Relaxed structures: TaV2

In TaV2, one V atom in 16 was replaced by Cd or Sb. All runs used one cell of 24 atoms, in which the atoms and the lattice relaxed.

TaV2 (Fd-3m), relaxed in r2SCAN+rVV10+SOC:
{"group": "Fd-3m", "origin": 2, "cell": {"a": 7.078}, "sites": [["Ta", "8a", 0.125, 0.125, 0.125], ["V", "16d", 0, 0, 0.5]]}

TaV2 (Fd-3m), relaxed in HISS:
{"group": "Fd-3m", "origin": 2, "cell": {"a": 7.054}, "sites": [["Ta", "8a", 0.125, 0.125, 0.125], ["V", "16d", 0, 0, 0.5]]}

Cd substituting for V in TaV2 (Fd-3m), 1 in 16, relaxed in r2SCAN:
{"group": "R-3m", "cell": {"a": 10.017, "c": 12.582}, "sites": [["Cd", "3b", 0, 0, 0.5], ["Ta", "6c", 0, 0, 0.1233], ["Ta", "18h", 0.0057, 0.5028, 0.8742], ["V", "9d", 0, 0.5, 0.5], ["V", "18f", 0, 0.2515, 0], ["V", "18h", 0.0838, 0.1676, 0.6736]]}

Cd substituting for V in TaV2 (Fd-3m), 1 in 16, relaxed in PBEsol:
{"group": "R-3m", "cell": {"a": 9.94, "c": 12.518}, "sites": [["Cd", "3b", 0, 0, 0.5], ["Ta", "6c", 0, 0, 0.1232], ["Ta", "18h", 0.0057, 0.5028, 0.8741], ["V", "9d", 0, 0.5, 0.5], ["V", "18f", 0, 0.2511, 0], ["V", "18h", 0.0837, 0.1674, 0.6735]]}

Cd substituting for V in TaV2 (Fd-3m), 1 in 16, relaxed in r2SCAN+rVV10+SOC:
{"group": "R-3m", "cell": {"a": 9.989, "c": 12.538}, "sites": [["Cd", "3b", 0, 0, 0.5], ["Ta", "6c", 0, 0, 0.1233], ["Ta", "18h", 0.0054, 0.5027, 0.8742], ["V", "9d", 0, 0.5, 0.5], ["V", "18f", 0, 0.2515, 0], ["V", "18h", 0.0838, 0.1677, 0.6735]]}

Cd substituting for V in TaV2 (Fd-3m), 1 in 16, relaxed in HSE06:
{"group": "R-3m", "cell": {"a": 9.988, "c": 12.542}, "sites": [["Cd", "3b", 0, 0, 0.5], ["Ta", "6c", 0, 0, 0.1233], ["Ta", "18h", 0.006, 0.503, 0.8743], ["V", "9d", 0, 0.5, 0.5], ["V", "18f", 0, 0.2519, 0], ["V", "18h", 0.0841, 0.1681, 0.674]]}

Cd substituting for V in TaV2 (Fd-3m), 1 in 16, relaxed in HISS:
{"group": "R-3m", "cell": {"a": 9.962, "c": 12.502}, "sites": [["Cd", "3b", 0, 0, 0.5], ["Ta", "6c", 0, 0, 0.1234], ["Ta", "18h", 0.0058, 0.5029, 0.8743], ["V", "9d", 0, 0.5, 0.5], ["V", "18f", 0, 0.2522, 0], ["V", "18h", 0.0843, 0.1687, 0.6741]]}

Sb substituting for V in TaV2 (Fd-3m), 1 in 16, relaxed in r2SCAN:
{"group": "R-3m", "cell": {"a": 10.055, "c": 12.547}, "sites": [["Sb", "3b", 0, 0, 0.5], ["Ta", "6c", 0, 0, 0.1253], ["Ta", "18h", 0.0075, 0.5037, 0.875], ["V", "9d", 0, 0.5, 0.5], ["V", "18f", 0, 0.2495, 0], ["V", "18h", 0.085, 0.1701, 0.6733]]}

Sb substituting for V in TaV2 (Fd-3m), 1 in 16, relaxed in PBEsol:
{"group": "R-3m", "cell": {"a": 9.967, "c": 12.506}, "sites": [["Sb", "3b", 0, 0, 0.5], ["Ta", "6c", 0, 0, 0.1251], ["Ta", "18h", 0.0069, 0.5035, 0.875], ["V", "9d", 0, 0.5, 0.5], ["V", "18f", 0, 0.2492, 0], ["V", "18h", 0.085, 0.1701, 0.6734]]}

Sb substituting for V in TaV2 (Fd-3m), 1 in 16, relaxed in r2SCAN+rVV10+SOC:
{"group": "R-3m", "cell": {"a": 10.023, "c": 12.514}, "sites": [["Sb", "3b", 0, 0, 0.5], ["Ta", "6c", 0, 0, 0.1252], ["Ta", "18h", 0.007, 0.5035, 0.8749], ["V", "9d", 0, 0.5, 0.5], ["V", "18f", 0, 0.2495, 0], ["V", "18h", 0.085, 0.17, 0.6732]]}

Sb substituting for V in TaV2 (Fd-3m), 1 in 16, relaxed in HSE06:
{"group": "R-3m", "cell": {"a": 10.04, "c": 12.459}, "sites": [["Sb", "3b", 0, 0, 0.5], ["Ta", "6c", 0, 0, 0.1259], ["Ta", "18h", 0.008, 0.504, 0.875], ["V", "9d", 0, 0.5, 0.5], ["V", "18f", 0, 0.2496, 0], ["V", "18h", 0.0852, 0.1705, 0.673]]}

Sb substituting for V in TaV2 (Fd-3m), 1 in 16, relaxed in HISS:
{"group": "R-3m", "cell": {"a": 10.014, "c": 12.408}, "sites": [["Sb", "3b", 0, 0, 0.5], ["Ta", "6c", 0, 0, 0.126], ["Ta", "18h", 0.0077, 0.5038, 0.875], ["V", "9d", 0, 0.5, 0.5], ["V", "18f", 0, 0.2496, 0], ["V", "18h", 0.0852, 0.1705, 0.673]]}
